Relaxed structures: CaZnSi

Biaxial strain was applied to CaZnSi in the (0001) plane. Positive strain is tensile. The atoms and the rest of the lattice relaxed, so that the only stress is the imposed one.

CaZnSi (P63/mmc), relaxed in r2SCAN (VASP):
{"group": "P6_3/mmc", "cell": {"a": 4.197, "c": 8.293}, "sites": [["Ca", "2a", 0, 0, 0], ["Si", "2d", "1/3", "2/3", 0.75], ["Zn", "2c", "1/3", "2/3", 0.25]]}

CaZnSi (P63/mmc), relaxed in optPBE-vdW (VASP):
{"group": "P6_3/mmc", "cell": {"a": 4.247, "c": 8.23}, "sites": [["Ca", "2a", 0, 0, 0], ["Si", "2d", "1/3", "2/3", 0.75], ["Zn", "2c", "1/3", "2/3", 0.25]]}

CaZnSi (P63/mmc), -0.75% biaxial strain in the (0001) plane, relaxed in r2SCAN (VASP):
{"group": "P6_3/mmc", "cell": {"a": 4.166, "c": 8.348}, "sites": [["Ca", "2a", 0, 0, 0], ["Si", "2d", "1/3", "2/3", 0.75], ["Zn", "2c", "1/3", "2/3", 0.25]]}

CaZnSi (P63/mmc), -0.75% biaxial strain in the (0001) plane, relaxed in PBEsol (VASP):
{"group": "P6_3/mmc", "cell": {"a": 4.153, "c": 8.149}, "sites": [["Ca", "2a", 0, 0, 0], ["Si", "2d", "1/3", "2/3", 0.75], ["Zn", "2c", "1/3", "2/3", 0.25]]}

CaZnSi (P63/mmc), -0.75% biaxial strain in the (0001) plane, relaxed in optPBE-vdW (VASP):
{"group": "P6_3/mmc", "cell": {"a": 4.215, "c": 8.286}, "sites": [["Ca", "2a", 0, 0, 0], ["Si", "2d", "1/3", "2/3", 0.75], ["Zn", "2c", "1/3", "2/3", 0.25]]}

CaZnSi (P63/mmc), -1.5% biaxial strain in the (0001) plane, relaxed in r2SCAN (VASP):
{"group": "P6_3/mmc", "cell": {"a": 4.134, "c": 8.402}, "sites": [["Ca", "2a", 0, 0, 0], ["Si", "2d", "1/3", "2/3", 0.75], ["Zn", "2c", "1/3", "2/3", 0.25]]}

CaZnSi (P63/mmc), -1.5% biaxial strain in the (0001) plane, relaxed in PBEsol (VASP):
{"group": "P6_3/mmc", "cell": {"a": 4.122, "c": 8.221}, "sites": [["Ca", "2a", 0, 0, 0], ["Si", "2d", "1/3", "2/3", 0.75], ["Zn", "2c", "1/3", "2/3", 0.25]]}

CaZnSi (P63/mmc), -1.5% biaxial strain in the (0001) plane, relaxed in optPBE-vdW (VASP):
{"group": "P6_3/mmc", "cell": {"a": 4.183, "c": 8.345}, "sites": [["Ca", "2a", 0, 0, 0], ["Si", "2d", "1/3", "2/3", 0.75], ["Zn", "2c", "1/3", "2/3", 0.25]]}

CaZnSi (P63/mmc), -2.25% biaxial strain in the (0001) plane, relaxed in r2SCAN (VASP):
{"group": "P6_3/mmc", "cell": {"a": 4.103, "c": 8.461}, "sites": [["Ca", "2a", 0, 0, 0], ["Si", "2d", "1/3", "2/3", 0.75], ["Zn", "2c", "1/3", "2/3", 0.25]]}

CaZnSi (P63/mmc), -2.25% biaxial strain in the (0001) plane, relaxed in PBEsol (VASP):
{"group": "P6_3/mmc", "cell": {"a": 4.091, "c": 8.293}, "sites": [["Ca", "2a", 0, 0, 0], ["Si", "2d", "1/3", "2/3", 0.75], ["Zn", "2c", "1/3", "2/3", 0.25]]}

CaZnSi (P63/mmc), -2.25% biaxial strain in the (0001) plane, relaxed in optPBE-vdW (VASP):
{"group": "P6_3/mmc", "cell": {"a": 4.151, "c": 8.406}, "sites": [["Ca", "2a", 0, 0, 0], ["Si", "2d", "1/3", "2/3", 0.75], ["Zn", "2c", "1/3", "2/3", 0.25]]}

CaZnSi (P63/mmc), -2.25% biaxial strain in the (0001) plane, other dimensions held, relaxed in r2SCAN (VASP):
{"group": "P6_3/mmc", "cell": {"a": 4.103, "c": 8.293}, "sites": [["Ca", "2a", 0, 0, 0], ["Si", "2d", "1/3", "2/3", 0.75], ["Zn", "2c", "1/3", "2/3", 0.25]]}

CaZnSi (P63/mmc), -2.25% biaxial strain in the (0001) plane, other dimensions held, relaxed in PBEsol (VASP):
{"group": "P6_3/mmc", "cell": {"a": 4.091, "c": 8.076}, "sites": [["Ca", "2a", 0, 0, 0], ["Si", "2d", "1/3", "2/3", 0.75], ["Zn", "2c", "1/3", "2/3", 0.25]]}

CaZnSi (P63/mmc), -2.25% biaxial strain in the (0001) plane, other dimensions held, relaxed in optPBE-vdW (VASP):
{"group": "P6_3/mmc", "cell": {"a": 4.151, "c": 8.23}, "sites": [["Ca", "2a", 0, 0, 0], ["Si", "2d", "1/3", "2/3", 0.75], ["Zn", "2c", "1/3", "2/3", 0.25]]}
